Relaxed structures: CuAl3

One point defect at a time was put into CuAl3: Cu-on-Al antisite (next to 9 Al and 3 Cu); Cu vacancy; Al-on-Cu antisite. The perfect cell has 48 atoms. Its lattice was held, and the atoms relaxed.

CuAl3 (C2/m), relaxed in r2SCAN:
{"group": "C2/m", "cell": {"a": 9.039, "b": 2.771, "c": 4.783, "beta": 101.43}, "sites": [["Al", "2d", 0, 0.5, 0.5], ["Al", "4i", 0.2403, 0.5, 0.2412], ["Cu", "2a", 0, 0, 0]]}

A neutral Cu-on-Al antisite (next to 9 Al and 3 Cu) in CuAl3 (C2/m), 48-atom cell, relaxed in r2SCAN:
48
Lattice="-8.1538 0 -4.5789 1.7682 0 -9.4021 0.8841 -8.3141 -4.701" pbc="T T T"
Al -5.918 -6.945 -16.26
Al -5.93 -4.176 -16.294
Al -3.78 -5.585 -15.169
Cu -1.854 -6.941 -14.026
Cu -6.384 -2.753 -13.969
Al -4.41 -6.967 -12.967
Al 0.113 -5.551 -12.926
Al -4.43 -4.172 -12.899
Al -4.434 -1.376 -12.871
Al -2.312 -5.555 -11.717
Al -2.297 -2.785 -11.728
Al -6.815 -6.924 -11.648
Al -6.814 -4.138 -11.593
Al -6.802 -1.369 -11.559
Al -2.394 0 -11.585
Al -0.2 -6.926 -10.493
Al -4.698 -5.542 -10.462
Al -0.2 -4.153 -10.507
Al -4.664 -2.729 -10.468
Al -0.195 -1.388 -10.509
Cu -4.776 0 -10.517
Cu 1.736 -5.521 -9.37
Cu -2.738 -4.14 -9.357
Cu -2.766 -6.923 -9.329
Cu -7.268 -5.561 -9.267
Cu -2.738 -1.373 -9.325
Al -5.294 -1.347 -8.266
Al -5.318 -6.938 -8.17
Al -0.781 -5.529 -8.233
Al -5.314 -4.142 -8.198
Al -0.771 -2.763 -8.225
Al -0.761 0 -8.223
Al -3.181 -5.529 -7.027
Al -3.196 -2.759 -7.016
Al -3.184 0 -6.983
Al -7.699 -1.39 -6.947
Al -1.079 -6.926 -5.808
Al -1.085 -4.162 -5.806
Al -5.582 -2.772 -5.761
Al -1.084 -1.389 -5.792
Al -5.593 0 -5.764
Cu -3.622 -4.174 -4.656
Cu 0.852 -2.793 -4.669
Cu 0.828 0 -4.668
Cu -3.65 -1.391 -4.628
Al -1.665 -2.785 -3.532
Al -1.733 0 -3.514
Cu -0.003 0 -0.016

A neutral Cu-on-Al antisite (next to 9 Al and 3 Cu) in CuAl3 (C2/m), 48-atom cell, relaxed in PBEsol:
48
Lattice="-8.1487 0 -4.5592 1.8015 0 -9.4229 0.9007 -8.3213 -4.7114" pbc="T T T"
Al -5.866 -6.953 -16.253
Al -5.881 -4.184 -16.291
Al -3.713 -5.596 -15.181
Cu -1.813 -6.957 -14.038
Cu -6.349 -2.755 -13.965
Al -4.384 -6.975 -12.992
Al 0.149 -5.559 -12.952
Al -4.407 -4.179 -12.915
Al -4.406 -1.375 -12.883
Al -2.278 -5.559 -11.734
Al -2.259 -2.786 -11.749
Al -6.782 -6.93 -11.643
Al -6.782 -4.137 -11.579
Al -2.365 0 -11.583
Al -6.766 -1.368 -11.542
Al -0.16 -6.932 -10.506
Al -4.657 -5.545 -10.458
Al -0.16 -4.154 -10.52
Al -4.614 -2.726 -10.469
Al -0.148 -1.389 -10.522
Cu -4.737 0 -10.516
Cu 1.753 -5.524 -9.378
Cu -2.704 -4.14 -9.366
Cu -2.739 -6.928 -9.337
Cu -7.25 -5.566 -9.254
Cu -2.714 -1.365 -9.327
Al -5.285 -1.346 -8.28
Al -5.307 -6.946 -8.171
Al -0.761 -5.534 -8.25
Al -5.307 -4.142 -8.204
Al -0.752 -2.762 -8.24
Al -0.736 0 -8.237
Al -3.159 -5.535 -7.037
Al -3.179 -2.762 -7.023
Al -3.165 0 -6.987
Al -7.682 -1.391 -6.931
Al -1.049 -6.933 -5.81
Al -1.061 -4.167 -5.809
Al -1.06 -1.389 -5.794
Al -5.569 0 -5.753
Al -5.557 -2.776 -5.747
Cu -3.604 -4.181 -4.655
Cu 0.852 -2.797 -4.667
Cu 0.839 0 -4.675
Cu -3.64 -1.393 -4.626
Al -1.662 -2.788 -3.538
Al -1.74 0 -3.517
Cu -0.003 0 -0.013

A neutral Cu vacancy in CuAl3 (C2/m), 48-atom cell, relaxed in r2SCAN:
{"group": "C2/m", "cell": {"a": 9.567, "b": 16.628, "c": 9.352, "beta": 108.67}, "sites": [["Al", "2c", 0, 0, 0.5], ["Al", "2d", 0, 0.5, 0.5], ["Al", "4e", 0.25, 0.25, 0], ["Al", "4h", 0, 0.1652, 0.5], ["Al", "4h", 0, 0.3324, 0.5], ["Al", "4i", 0.2481, 0, 0.7429], ["Al", "4i", 0.249, 0.5, 0.7384], ["Al", "8j", 0.0003, 0.0827, 0.7636], ["Al", "8j", 0.0009, 0.2502, 0.7593], ["Al", "8j", 0.0015, 0.4165, 0.241], ["Al", "8j", 0.2493, 0.4163, 0.9984], ["Al", "8j", 0.2495, 0.1674, 0.7401], ["Al", "8j", 0.2496, 0.1661, 0.2597], ["Cu", "2b", 0, 0.5, 0], ["Cu", "4f", 0.25, 0.25, 0.5], ["Cu", "4g", 0, 0.1693, 0], ["Cu", "4g", 0, 0.3341, 0], ["Cu", "8j", 0.2458, 0.4163, 0.496]]}

A neutral Cu vacancy in CuAl3 (C2/m), 48-atom cell, relaxed in PBEsol:
{"group": "C2/m", "cell": {"a": 9.594, "b": 16.643, "c": 9.337, "beta": 108.4}, "sites": [["Al", "2c", 0, 0, 0.5], ["Al", "2d", 0, 0.5, 0.5], ["Al", "4e", 0.25, 0.25, 0], ["Al", "4h", 0, 0.1648, 0.5], ["Al", "4h", 0, 0.3322, 0.5], ["Al", "4i", 0.248, 0, 0.7422], ["Al", "4i", 0.2487, 0.5, 0.7366], ["Al", "8j", 0.0002, 0.0824, 0.7665], ["Al", "8j", 0.0007, 0.2501, 0.7601], ["Al", "8j", 0.0015, 0.4165, 0.2397], ["Al", "8j", 0.2493, 0.1673, 0.7392], ["Al", "8j", 0.2499, 0.4163, 0.9976], ["Al", "8j", 0.2499, 0.1662, 0.2616], ["Cu", "2b", 0, 0.5, 0], ["Cu", "4f", 0.25, 0.25, 0.5], ["Cu", "4g", 0, 0.1699, 0], ["Cu", "4g", 0, 0.334, 0], ["Cu", "8j", 0.2448, 0.4164, 0.4951]]}

A neutral Al-on-Cu antisite in CuAl3 (C2/m), 48-atom cell, relaxed in r2SCAN:
{"group": "C2/m", "cell": {"a": 9.567, "b": 16.628, "c": 9.352, "beta": 108.67}, "sites": [["Al", "2a", 0, 0, 0], ["Al", "2c", 0, 0, 0.5], ["Al", "2d", 0, 0.5, 0.5], ["Al", "4e", 0.25, 0.25, 0], ["Al", "4h", 0, 0.1684, 0.5], ["Al", "4h", 0, 0.3336, 0.5], ["Al", "4i", 0.248, 0.5, 0.7391], ["Al", "4i", 0.2487, 0, 0.7395], ["Al", "8j", 0.0008, 0.4167, 0.2413], ["Al", "8j", 0.0013, 0.085, 0.7532], ["Al", "8j", 0.0015, 0.2506, 0.7603], ["Al", "8j", 0.2438, 0.4159, 0.0022], ["Al", "8j", 0.2496, 0.166, 0.2579], ["Al", "8j", 0.2498, 0.3321, 0.2605], ["Cu", "2b", 0, 0.5, 0], ["Cu", "4f", 0.25, 0.25, 0.5], ["Cu", "4g", 0, 0.1654, 0], ["Cu", "4g", 0, 0.3327, 0], ["Cu", "8j", 0.2492, 0.4163, 0.4995]]}

A neutral Al-on-Cu antisite in CuAl3 (C2/m), 48-atom cell, relaxed in PBEsol:
{"group": "C2/m", "cell": {"a": 9.594, "b": 16.643, "c": 9.337, "beta": 108.4}, "sites": [["Al", "2a", 0, 0, 0], ["Al", "2c", 0, 0, 0.5], ["Al", "2d", 0, 0.5, 0.5], ["Al", "4e", 0.25, 0.25, 0], ["Al", "4h", 0, 0.1686, 0.5], ["Al", "4h", 0, 0.3336, 0.5], ["Al", "4i", 0.2481, 0.5, 0.7379], ["Al", "4i", 0.2487, 0, 0.7378], ["Al", "8j", 0.0007, 0.4167, 0.2401], ["Al", "8j", 0.0016, 0.0853, 0.7536], ["Al", "8j", 0.0016, 0.2507, 0.7617], ["Al", "8j", 0.2433, 0.4158, 0.0026], ["Al", "8j", 0.2495, 0.1659, 0.2589], ["Al", "8j", 0.2497, 0.332, 0.2619], ["Cu", "2b", 0, 0.5, 0], ["Cu", "4f", 0.25, 0.25, 0.5], ["Cu", "4g", 0, 0.1656, 0], ["Cu", "4g", 0, 0.3328, 0], ["Cu", "8j", 0.2487, 0.4162, 0.4996]]}
